Relaxed structures: VMo3Ga2C2

Films of VMo3Ga2C2 with (11-20) faces were cut to different thicknesses. Each has the bulk's composition, and bare surfaces. The in-plane lattice was held at the bulk's, and all atoms relaxed.

The (11-20) surface of VMo3Ga2C2 (P3m1), 4.5 Å film, relaxed in r2SCAN:
24
Lattice="13.0384 0 0 0 5.2257 0 0 0 15.9945" pbc="T T F"
C 5.401 4.339 6.339
C 11.939 4.344 6.488
Mo 10.721 0.648 6.622
Mo 6.573 0.694 6.581
Ga 2.103 1.102 6.644
Ga 8.644 2.43 6.564
Mo 4.242 2.751 6.737
V 0.055 2.77 6.876
Mo 4.281 0.004 7.997
V 13.031 0.016 7.997
C 5.546 1.698 7.997
C 11.829 1.664 7.997
Mo 6.599 3.54 7.997
Mo 10.733 3.468 7.997
Ga 2.129 3.774 7.997
Ga 8.651 5.162 7.997
V 0.055 2.77 9.119
Mo 4.242 2.751 9.257
Mo 10.721 0.648 9.373
Mo 6.573 0.694 9.414
Ga 2.103 1.102 9.35
Ga 8.644 2.43 9.43
C 11.939 4.344 9.507
C 5.401 4.339 9.655

The (11-20) surface of VMo3Ga2C2 (P3m1), 4.5 Å film, relaxed in PBEsol:
24
Lattice="13.0144 0 0 0 5.1866 0 0 0 15.9945" pbc="T T F"
C 5.393 4.319 6.347
C 11.922 4.309 6.498
Mo 6.559 0.712 6.606
Mo 10.71 0.656 6.622
Ga 2.104 1.066 6.644
Ga 8.629 2.432 6.573
Mo 4.236 2.735 6.713
V 0.053 2.728 6.874
C 11.813 1.643 7.997
C 5.487 1.712 7.997
Mo 10.727 3.439 7.997
Mo 6.57 3.513 7.997
Ga 2.127 3.72 7.997
Ga 8.642 5.115 7.997
Mo 4.274 5.186 7.997
V 13.004 5.185 7.997
V 0.053 2.728 9.121
Mo 4.236 2.735 9.281
Mo 6.559 0.712 9.388
Mo 10.71 0.656 9.372
Ga 2.104 1.066 9.351
Ga 8.629 2.432 9.421
C 11.922 4.309 9.496
C 5.393 4.319 9.648

The (11-20) surface of VMo3Ga2C2 (P3m1), 6.0 Å film, relaxed in r2SCAN:
32
Lattice="13.0384 0 0 0 5.2257 0 0 0 17.4917" pbc="T T F"
C 5.381 4.351 6.345
C 12.013 4.375 6.437
Mo 6.527 0.731 6.625
Mo 4.228 2.754 6.617
Mo 10.823 0.731 6.655
Ga 2.081 1.077 6.733
Ga 8.667 2.415 6.684
V 0.012 2.787 6.673
C 5.373 1.745 7.94
Ga 2.093 3.593 7.927
Ga 8.674 5.116 7.881
C 11.985 1.729 7.973
Mo 6.56 3.5 7.983
Mo 10.797 3.472 7.981
Mo 4.207 5.192 7.977
V 13.028 5.205 8.014
Mo 6.56 0.887 9.509
Mo 10.797 0.859 9.511
Mo 4.207 2.58 9.515
V 13.028 2.592 9.478
C 11.985 4.342 9.518
Ga 2.093 0.98 9.565
Ga 8.674 2.504 9.611
C 5.373 4.357 9.551
V 0.012 0.174 10.818
Mo 10.823 3.344 10.837
Ga 2.081 3.689 10.758
Ga 8.667 5.028 10.808
Mo 4.228 0.141 10.874
Mo 6.527 3.344 10.867
C 5.381 1.738 11.147
C 12.013 1.762 11.055

The (11-20) surface of VMo3Ga2C2 (P3m1), 6.0 Å film, relaxed in PBEsol:
32
Lattice="13.0144 0 0 0 5.1866 0 0 0 17.4917" pbc="T T F"
C 5.37 4.317 6.364
C 11.985 4.34 6.465
Mo 6.523 0.731 6.633
Mo 4.214 2.724 6.628
Mo 10.79 0.731 6.667
Ga 2.078 1.046 6.73
Ga 8.651 2.421 6.67
V 0.025 2.759 6.686
C 5.367 1.729 7.948
Ga 2.088 3.567 7.934
Ga 8.656 5.087 7.905
C 11.963 1.717 7.974
Mo 10.779 3.441 7.993
Mo 6.542 3.471 7.99
Mo 4.206 5.157 7.988
V 13.003 5.171 8.027
Mo 10.779 0.848 9.499
Mo 6.542 0.878 9.501
Mo 4.206 2.564 9.504
V 13.003 2.578 9.464
C 5.367 4.322 9.544
C 11.963 4.31 9.518
Ga 2.088 0.974 9.557
Ga 8.656 2.493 9.587
V 0.025 0.165 10.805
Mo 10.79 3.324 10.825
Ga 2.078 3.639 10.761
Ga 8.651 5.015 10.821
Mo 4.214 0.131 10.864
Mo 6.523 3.324 10.859
C 11.985 1.747 11.027
C 5.37 1.724 11.127

The (11-20) surface of VMo3Ga2C2 (P3m1), 7.5 Å film, relaxed in r2SCAN:
40
Lattice="13.0384 0 0 0 5.2257 0 0 0 18.989" pbc="T T F"
C 11.969 4.346 6.405
C 5.375 4.352 6.353
Mo 6.549 0.721 6.635
Ga 8.667 2.419 6.598
Mo 10.774 0.692 6.675
Ga 2.085 1.057 6.69
Mo 4.197 2.762 6.654
V 0.072 2.851 6.728
C 5.395 1.746 7.933
C 11.984 1.736 7.944
Ga 8.667 5.119 7.914
Mo 6.555 3.516 7.987
Mo 10.801 3.475 7.98
Ga 2.106 3.61 7.98
Mo 4.229 5.2 8
V 13.025 5.2 7.963
Ga 2.07 0.889 9.494
Mo 6.594 0.876 9.494
Mo 10.813 0.86 9.494
Mo 4.186 2.602 9.494
Ga 8.677 2.588 9.494
V 13.008 2.604 9.494
C 5.397 4.345 9.494
C 11.997 4.339 9.494
C 11.984 1.736 11.045
Mo 6.555 3.516 11.002
Mo 10.801 3.475 11.009
Ga 2.106 3.61 11.009
Mo 4.229 5.2 10.989
V 13.025 5.2 11.026
C 5.395 1.746 11.056
Ga 8.667 5.119 11.075
Mo 10.774 0.692 12.314
Ga 2.085 1.057 12.299
Mo 4.197 2.762 12.335
V 0.072 2.851 12.261
Mo 6.549 0.721 12.354
Ga 8.667 2.419 12.391
C 11.969 4.346 12.584
C 5.375 4.352 12.636

The (11-20) surface of VMo3Ga2C2 (P3m1), 7.5 Å film, relaxed in PBEsol:
40
Lattice="13.0144 0 0 0 5.1866 0 0 0 18.989" pbc="T T F"
C 5.366 4.318 6.373
C 11.956 4.32 6.439
Ga 8.655 2.424 6.614
Mo 6.54 0.721 6.654
Mo 10.768 0.711 6.682
Ga 2.077 1.034 6.689
Mo 4.187 2.731 6.665
V 0.057 2.797 6.717
Ga 8.657 5.082 7.927
C 5.377 1.729 7.952
C 11.965 1.726 7.966
Mo 6.535 3.483 8
Mo 10.792 3.453 8
Ga 2.087 3.57 7.976
Mo 4.216 5.16 8.007
V 13.006 5.175 7.986
Ga 2.067 0.877 9.494
Mo 6.574 0.863 9.494
Mo 10.795 0.854 9.494
Mo 4.175 2.585 9.494
Ga 8.659 2.574 9.494
V 12.997 2.586 9.494
C 5.377 4.315 9.494
C 11.982 4.314 9.494
C 5.377 1.729 11.037
C 11.965 1.726 11.023
Mo 6.535 3.483 10.989
Mo 10.792 3.453 10.989
Ga 2.087 3.57 11.013
Mo 4.216 5.16 10.982
V 13.006 5.175 11.003
Ga 8.657 5.082 11.062
Mo 6.54 0.721 12.335
Mo 10.768 0.711 12.307
Ga 2.077 1.034 12.3
Mo 4.187 2.731 12.324
V 0.057 2.797 12.272
Ga 8.655 2.424 12.375
C 11.956 4.32 12.55
C 5.366 4.318 12.616
